TiGe2O6 (C222)

This crystal was derived from SiO2 (P6222) by replacing 66.7% of the Si by Ge in an ordered pattern, then replacing Si by Ti.

Method
We optimised the atoms and lattice with plane-wave PBEsol, keeping the symmetry. We then ran the hybrid PBE0 and r2SCAN on the result. For comparison we relaxed it with the machine-learned potential MACE-MPA-0.

Computing times, on virtual CPUs of a shared Intel Xeon (Granite Rapids) server
Method | k-points | One run
PBEsol | 5×5×4 | 74 s on 1 CPU
r2SCAN | 5×5×4 | 6.7 min on 1 CPU
PBE0 | 3×3×2 | 1.7 min on 1 CPU
MACE-MPA-0 | n/a | under 1 s on 1 CPU
One run is the wall time to compute the 9-atom cell from scratch, at fixed geometry with those k-points, plus any analysis of its bands, orbitals and charges, which differs between methods.

A machine-learned potential finds that this structure, once disturbed, distorts and gains at least 26 meV per atom.

Structure
data_TiGe2O6
_symmetry_space_group_name_H-M 'C222'
_symmetry_Int_Tables_number 21
_cell_length_a 5.412
_cell_length_b 9.735
_cell_length_c 6.043
_cell_angle_alpha 90
_cell_angle_beta 90
_cell_angle_gamma 90
loop_
_atom_site_label
_atom_site_fract_x
_atom_site_fract_y
_atom_site_fract_z
O1 0.3133 0.1081 0.6734
O2 0 0.1964 0
Ge1 0.25 0.75 0.1606
Ti1 0 0.5 0.5

Ti has 4 O at 1.80 Å; Ge has 4 O at 1.74 to 1.75 Å.

Stability
At 0 K, PBEsol finds it unstable, with imaginary vibration at the zone centre (down to 80i cm⁻¹).

Properties
Band gap (eV): PBEsol gives 4.10, PBE0 gives 6.67, r2SCAN gives 4.70
Formation energy (eV/atom): PBEsol gives −2.081, MACE-MPA-0 gives −2.237
Volume per atom (Å³): PBEsol gives 17.69, MACE-MPA-0 gives 18.04
Highest TO phonon at Γ (cm⁻¹): PBEsol gives 996, MACE-MPA-0 gives 914

In PBEsol the gap is indirect; the valence edge is mainly O p.